Relaxed structures: Co2C

Superlattices of Co2C and Fe2C were built with (001) interfaces. Each has n planes of Co and then n of Fe, and n was varied. Each stands free: its atoms and lattice relaxed, so the two kinds of layer share one in-plane lattice. The two pure crystals are given unstrained, in the same structure.

Co2C (Pnnm), relaxed in PBEsol:
{"group": "Pnnm", "cell": {"a": 4.3, "b": 4.315, "c": 2.84}, "sites": [["C", "2a", 0, 0, 0], ["Co", "4g", 0.1472, 0.7562, 0.5]]}

Co2C (Pnnm), relaxed in HSEsol:
{"group": "Pnnm", "cell": {"a": 4.231, "b": 4.28, "c": 2.799}, "sites": [["C", "2a", 0, 0, 0], ["Co", "4g", 0.1456, 0.7536, 0.5]]}

Fe2C (Pnnm), spin-polarized, relaxed in PBEsol:
{"group": "Pnnm", "cell": {"a": 4.242, "b": 4.599, "c": 2.785}, "sites": [["C", "2a", 0, 0, 0], ["Fe", "4g", 0.248, 0.3471, 0]]}

Fe2C (Pnnm), spin-polarized, relaxed in HSEsol (doubtful):
{"group": "Pnnm", "cell": {"a": 4.237, "b": 4.828, "c": 2.746}, "sites": [["C", "2a", 0, 0, 0], ["Fe", "4g", 0.2493, 0.8429, 0.5]]}

Fe2C (Pnnm), spin-polarized, relaxed in HSE06 (doubtful):
{"group": "Pnnm", "cell": {"a": 4.331, "b": 4.892, "c": 2.783}, "sites": [["C", "2a", 0, 0, 0], ["Fe", "4g", 0.2484, 0.8446, 0.5]]}
